Relaxed structures: CsTlIn2I4

One point defect at a time was put into CsTlIn2I4: In vacancy (site 1 of 2); I vacancy (next to 1 Cs, 3 In and 2 Tl); Cs vacancy. The perfect cell has 32 atoms. Its lattice was held, and the atoms relaxed.

CsTlIn2I4 (P2/m), relaxed in PBEsol:
{"group": "P2/m", "cell": {"a": 8.634, "b": 4.963, "c": 8.643, "beta": 109.22}, "sites": [["Cs", "1a", 0, 0, 0], ["I", "2m", 0.2572, 0, 0.7386], ["I", "2n", 0.2686, 0.5, 0.271], ["In", "1f", 0, 0.5, 0.5], ["In", "1g", 0.5, 0, 0.5], ["Tl", "1e", 0.5, 0.5, 0]]}

A neutral In vacancy (site 1 of 2) in CsTlIn2I4 (P2/m), 32-atom cell, spin-polarized, relaxed in PBEsol:
{"group": "C2/m", "cell": {"a": 17.269, "b": 19.853, "c": 10.006, "beta": 125.35}, "sites": [["Cs", "8j", 0.2404, 0.12, 0.9849], ["I", "4i", 0.2418, 0.5, 0.2843], ["I", "4i", 0.2489, 0.5, 0.7169], ["I", "8j", 0.0058, 0.3767, 0.2646], ["I", "8j", 0.0207, 0.1324, 0.2565], ["I", "8j", 0.2472, 0.251, 0.7298], ["In", "2d", 0, 0.5, 0.5], ["In", "4h", 0, 0.2496, 0.5], ["In", "8j", 0.248, 0.3728, 0.4972], ["Tl", "2a", 0, 0, 0], ["Tl", "2b", 0, 0.5, 0], ["Tl", "4g", 0, 0.2543, 0]]}

A neutral In vacancy (site 1 of 2) in CsTlIn2I4 (P2/m), 32-atom cell, spin-polarized, relaxed in r2SCAN:
{"group": "C2/m", "cell": {"a": 17.661, "b": 20.356, "c": 10.224, "beta": 125.26}, "sites": [["Cs", "8j", 0.239, 0.3796, 0.9958], ["I", "4i", 0.2417, 0, 0.699], ["I", "4i", 0.2496, 0, 0.2797], ["I", "8j", 0.0042, 0.1234, 0.2459], ["I", "8j", 0.022, 0.3681, 0.2868], ["I", "8j", 0.2475, 0.2484, 0.265], ["In", "2a", 0, 0, 0], ["In", "4g", 0, 0.2475, 0], ["In", "8j", 0.2496, 0.3737, 0.4992], ["Tl", "2c", 0, 0, 0.5], ["Tl", "2d", 0, 0.5, 0.5], ["Tl", "4h", 0, 0.2465, 0.5]]}

A neutral I vacancy (next to 1 Cs, 3 In and 2 Tl) in CsTlIn2I4 (P2/m), 32-atom cell, spin-polarized, relaxed in PBEsol:
31
Lattice="-5.7662 0 -8.1776 2.8764 9.9263 -8.1413 2.8764 -9.9263 -8.1413" pbc="T T T"
In 2.111 0 -19.556
Cs -2.467 0 -16.629
In 1.458 -2.163 -16.538
In 1.458 2.163 -16.538
Cs -2.768 -5.085 -16.233
Cs -2.768 5.085 -16.233
I 2.822 0 -14.432
I 2.778 -5.015 -14.244
I 2.778 5.015 -14.244
I -1.317 -2.422 -14.083
I -1.317 2.422 -14.083
I -1.494 -7.576 -13.775
I -1.494 7.576 -13.775
Tl 4.138 -2.706 -12.305
Tl 4.138 2.706 -12.305
In -0.016 -4.982 -12.211
In 0.112 0 -12.24
In -0.016 4.982 -12.211
I -2.828 -4.972 -10.413
I -2.617 0 -10.38
I -2.828 4.972 -10.413
I 1.279 -7.546 -10.304
I 1.279 7.546 -10.304
I 1.211 -2.558 -10.136
I 1.211 2.558 -10.136
Cs -5.526 0 -8.189
In -1.364 -2.416 -8.141
In -1.364 2.416 -8.141
I 0.134 0 -6.377
Tl 1.478 -2.402 -4.195
Tl 1.478 2.402 -4.195

A neutral Cs vacancy in CsTlIn2I4 (P2/m), 32-atom cell, spin-polarized, relaxed in PBEsol:
{"group": "C2/m", "cell": {"a": 17.269, "b": 19.853, "c": 10.006, "beta": 125.35}, "sites": [["Cs", "2b", 0, 0.5, 0], ["Cs", "4g", 0, 0.2347, 0], ["I", "4i", 0.2281, 0, 0.725], ["I", "4i", 0.2443, 0.5, 0.7396], ["I", "8j", 0.0007, 0.1102, 0.2822], ["I", "8j", 0.0015, 0.371, 0.2673], ["I", "8j", 0.2409, 0.2491, 0.7412], ["In", "2c", 0, 0, 0.5], ["In", "2d", 0, 0.5, 0.5], ["In", "4h", 0, 0.2432, 0.5], ["In", "8j", 0.2486, 0.3768, 0.5074], ["Tl", "8j", 0.2493, 0.3766, 0.9925]]}

A neutral Cs vacancy in CsTlIn2I4 (P2/m), 32-atom cell, spin-polarized, relaxed in r2SCAN:
{"group": "C2/m", "cell": {"a": 17.661, "b": 20.356, "c": 10.224, "beta": 125.26}, "sites": [["Cs", "2b", 0, 0.5, 0], ["Cs", "4g", 0, 0.2324, 0], ["I", "4i", 0.2282, 0, 0.7448], ["I", "4i", 0.2428, 0.5, 0.7512], ["I", "8j", 0.0095, 0.1089, 0.2938], ["I", "8j", 0.0107, 0.3708, 0.7466], ["I", "8j", 0.2409, 0.2513, 0.7273], ["In", "2c", 0, 0, 0.5], ["In", "2d", 0, 0.5, 0.5], ["In", "4h", 0, 0.2416, 0.5], ["In", "8j", 0.2476, 0.3782, 0.9808], ["Tl", "8j", 0.2471, 0.3766, 0.496]]}
